Relaxed structures: BaSrHf2O6

In BaSrHf2O6, every Sr atom was replaced by Ca, Sn or Pb. Each began in the structure of BaSrHf2O6, and the atoms and the lattice relaxed within its symmetry.

BaSrHf2O6 (Fm-3m), unstable to distortion according to a learned potential, relaxed in HSE06 (our DFT code):
{"group": "Fm-3m", "cell": {"a": 8.296}, "sites": [["Ba", "4b", 0, 0, 0.5], ["Hf", "8c", 0.25, 0.25, 0.25], ["O", "24d", 0, 0.25, 0.25], ["Sr", "4a", 0, 0, 0]]}

BaSrHf2O6 (Fm-3m), unstable to distortion according to a learned potential, relaxed in r2SCAN (our DFT code):
{"group": "Fm-3m", "cell": {"a": 8.297}, "sites": [["Ba", "4b", 0, 0, 0.5], ["Hf", "8c", 0.25, 0.25, 0.25], ["O", "24d", 0, 0.25, 0.25], ["Sr", "4a", 0, 0, 0]]}

BaSrHf2O6 (Fm-3m), unstable to distortion according to a learned potential, relaxed in LDA (VASP):
{"group": "Fm-3m", "cell": {"a": 8.182}, "sites": [["Ba", "4b", 0, 0, 0.5], ["Hf", "8c", 0.25, 0.25, 0.25], ["O", "24d", 0, 0.25, 0.25], ["Sr", "4a", 0, 0, 0]]}

BaSrHf2O6 (Fm-3m), unstable to distortion according to a learned potential, relaxed in r2SCAN+rVV10 (our DFT code):
{"group": "Fm-3m", "cell": {"a": 8.274}, "sites": [["Ba", "4b", 0, 0, 0.5], ["Hf", "8c", 0.25, 0.25, 0.25], ["O", "24d", 0, 0.25, 0.25], ["Sr", "4a", 0, 0, 0]]}

BaSrHf2O6 (Fm-3m), unstable to distortion according to a learned potential, relaxed in MS1 (VASP):
{"group": "Fm-3m", "cell": {"a": 8.287}, "sites": [["Ba", "4b", 0, 0, 0.5], ["Hf", "8c", 0.25, 0.25, 0.25], ["O", "24d", 0, 0.25, 0.25], ["Sr", "4a", 0, 0, 0]]}

BaCaHf2O6 (Fm-3m), unstable to distortion according to a learned potential, relaxed in HSE06 (our DFT code):
{"group": "Fm-3m", "cell": {"a": 8.263}, "sites": [["Ba", "4b", 0, 0, 0.5], ["Ca", "4a", 0, 0, 0], ["Hf", "8c", 0.25, 0.25, 0.25], ["O", "24d", 0, 0.25, 0.25]]}

BaCaHf2O6 (Fm-3m), unstable to distortion according to a learned potential, relaxed in PBEsol (Quantum ESPRESSO):
{"group": "Fm-3m", "cell": {"a": 8.24}, "sites": [["Ba", "4b", 0, 0, 0.5], ["Ca", "4a", 0, 0, 0], ["Hf", "8c", 0.25, 0.25, 0.25], ["O", "24d", 0, 0.25, 0.25]]}

BaCaHf2O6 (Fm-3m), unstable to distortion according to a learned potential, relaxed in LDA (VASP):
{"group": "Fm-3m", "cell": {"a": 8.15}, "sites": [["Ba", "4b", 0, 0, 0.5], ["Ca", "4a", 0, 0, 0], ["Hf", "8c", 0.25, 0.25, 0.25], ["O", "24d", 0, 0.25, 0.25]]}

BaCaHf2O6 (Fm-3m), unstable to distortion according to a learned potential, relaxed in r2SCAN+rVV10 (our DFT code):
{"group": "Fm-3m", "cell": {"a": 8.242}, "sites": [["Ba", "4b", 0, 0, 0.5], ["Ca", "4a", 0, 0, 0], ["Hf", "8c", 0.25, 0.25, 0.25], ["O", "24d", 0, 0.25, 0.25]]}

BaCaHf2O6 (Fm-3m), unstable to distortion according to a learned potential, relaxed in MS1 (VASP):
{"group": "Fm-3m", "cell": {"a": 8.251}, "sites": [["Ba", "4b", 0, 0, 0.5], ["Ca", "4a", 0, 0, 0], ["Hf", "8c", 0.25, 0.25, 0.25], ["O", "24d", 0, 0.25, 0.25]]}

BaSnHf2O6 (Fm-3m), unstable to distortion according to a learned potential, relaxed in PBEsol (Quantum ESPRESSO):
{"group": "Fm-3m", "cell": {"a": 8.269}, "sites": [["Ba", "4b", 0, 0, 0.5], ["Hf", "8c", 0.25, 0.25, 0.25], ["O", "24d", 0, 0.25, 0.25], ["Sn", "4a", 0, 0, 0]]}

BaSnHf2O6 (Fm-3m), unstable to distortion according to a learned potential, relaxed in r2SCAN (our DFT code):
{"group": "Fm-3m", "cell": {"a": 8.298}, "sites": [["Ba", "4b", 0, 0, 0.5], ["Hf", "8c", 0.25, 0.25, 0.25], ["O", "24d", 0, 0.25, 0.25], ["Sn", "4a", 0, 0, 0]]}

BaSnHf2O6 (Fm-3m), unstable to distortion according to a learned potential, relaxed in LDA (VASP):
{"group": "Fm-3m", "cell": {"a": 8.181}, "sites": [["Ba", "4b", 0, 0, 0.5], ["Hf", "8c", 0.25, 0.25, 0.25], ["O", "24d", 0, 0.25, 0.25], ["Sn", "4a", 0, 0, 0]]}

BaSnHf2O6 (Fm-3m), unstable to distortion according to a learned potential, relaxed in r2SCAN+rVV10 (our DFT code):
{"group": "Fm-3m", "cell": {"a": 8.275}, "sites": [["Ba", "4b", 0, 0, 0.5], ["Hf", "8c", 0.25, 0.25, 0.25], ["O", "24d", 0, 0.25, 0.25], ["Sn", "4a", 0, 0, 0]]}

BaSnHf2O6 (Fm-3m), unstable to distortion according to a learned potential, relaxed in MS1 (VASP):
{"group": "Fm-3m", "cell": {"a": 8.281}, "sites": [["Ba", "4b", 0, 0, 0.5], ["Hf", "8c", 0.25, 0.25, 0.25], ["O", "24d", 0, 0.25, 0.25], ["Sn", "4a", 0, 0, 0]]}

BaPbHf2O6 (Fm-3m), unstable to distortion according to a learned potential, relaxed in HSE06 (our DFT code):
{"group": "Fm-3m", "cell": {"a": 8.307}, "sites": [["Ba", "4b", 0, 0, 0.5], ["Hf", "8c", 0.25, 0.25, 0.25], ["O", "24d", 0, 0.25, 0.25], ["Pb", "4a", 0, 0, 0]]}

BaPbHf2O6 (Fm-3m), unstable to distortion according to a learned potential, relaxed in PBEsol (Quantum ESPRESSO):
{"group": "Fm-3m", "cell": {"a": 8.281}, "sites": [["Ba", "4b", 0, 0, 0.5], ["Hf", "8c", 0.25, 0.25, 0.25], ["O", "24d", 0, 0.25, 0.25], ["Pb", "4a", 0, 0, 0]]}

BaPbHf2O6 (Fm-3m), unstable to distortion according to a learned potential, relaxed in r2SCAN (our DFT code):
{"group": "Fm-3m", "cell": {"a": 8.31}, "sites": [["Ba", "4b", 0, 0, 0.5], ["Hf", "8c", 0.25, 0.25, 0.25], ["O", "24d", 0, 0.25, 0.25], ["Pb", "4a", 0, 0, 0]]}

BaPbHf2O6 (Fm-3m), unstable to distortion according to a learned potential, relaxed in LDA (VASP):
{"group": "Fm-3m", "cell": {"a": 8.189}, "sites": [["Ba", "4b", 0, 0, 0.5], ["Hf", "8c", 0.25, 0.25, 0.25], ["O", "24d", 0, 0.25, 0.25], ["Pb", "4a", 0, 0, 0]]}

BaPbHf2O6 (Fm-3m), unstable to distortion according to a learned potential, relaxed in r2SCAN+rVV10 (our DFT code):
{"group": "Fm-3m", "cell": {"a": 8.285}, "sites": [["Ba", "4b", 0, 0, 0.5], ["Hf", "8c", 0.25, 0.25, 0.25], ["O", "24d", 0, 0.25, 0.25], ["Pb", "4a", 0, 0, 0]]}

BaPbHf2O6 (Fm-3m), unstable to distortion according to a learned potential, relaxed in MS1 (VASP):
{"group": "Fm-3m", "cell": {"a": 8.295}, "sites": [["Ba", "4b", 0, 0, 0.5], ["Hf", "8c", 0.25, 0.25, 0.25], ["O", "24d", 0, 0.25, 0.25], ["Pb", "4a", 0, 0, 0]]}

BaCaHf2O6 (Fm-3m), held on the lattice of BaSrHf2O6, relaxed in HSE06 (our DFT code):
{"group": "Fm-3m", "cell": {"a": 8.295}, "sites": [["Ba", "4b", 0, 0, 0.5], ["Ca", "4a", 0, 0, 0], ["Hf", "8c", 0.25, 0.25, 0.25], ["O", "24d", 0, 0.25, 0.25]]}

BaCaHf2O6 (Fm-3m), held on the lattice of BaSrHf2O6, relaxed in PBEsol (Quantum ESPRESSO):
{"group": "Fm-3m", "cell": {"a": 8.271}, "sites": [["Ba", "4b", 0, 0, 0.5], ["Ca", "4a", 0, 0, 0], ["Hf", "8c", 0.25, 0.25, 0.25], ["O", "24d", 0, 0.25, 0.25]]}

BaCaHf2O6 (Fm-3m), held on the lattice of BaSrHf2O6, relaxed in r2SCAN (our DFT code):
{"group": "Fm-3m", "cell": {"a": 8.297}, "sites": [["Ba", "4b", 0, 0, 0.5], ["Ca", "4a", 0, 0, 0], ["Hf", "8c", 0.25, 0.25, 0.25], ["O", "24d", 0, 0.25, 0.25]]}

BaCaHf2O6 (Fm-3m), held on the lattice of BaSrHf2O6, relaxed in LDA (VASP):
{"group": "Fm-3m", "cell": {"a": 8.182}, "sites": [["Ba", "4b", 0, 0, 0.5], ["Ca", "4a", 0, 0, 0], ["Hf", "8c", 0.25, 0.25, 0.25], ["O", "24d", 0, 0.25, 0.25]]}

BaCaHf2O6 (Fm-3m), held on the lattice of BaSrHf2O6, relaxed in r2SCAN+rVV10 (our DFT code):
{"group": "Fm-3m", "cell": {"a": 8.274}, "sites": [["Ba", "4b", 0, 0, 0.5], ["Ca", "4a", 0, 0, 0], ["Hf", "8c", 0.25, 0.25, 0.25], ["O", "24d", 0, 0.25, 0.25]]}

BaCaHf2O6 (Fm-3m), held on the lattice of BaSrHf2O6, relaxed in MS1 (VASP):
{"group": "Fm-3m", "cell": {"a": 8.287}, "sites": [["Ba", "4b", 0, 0, 0.5], ["Ca", "4a", 0, 0, 0], ["Hf", "8c", 0.25, 0.25, 0.25], ["O", "24d", 0, 0.25, 0.25]]}
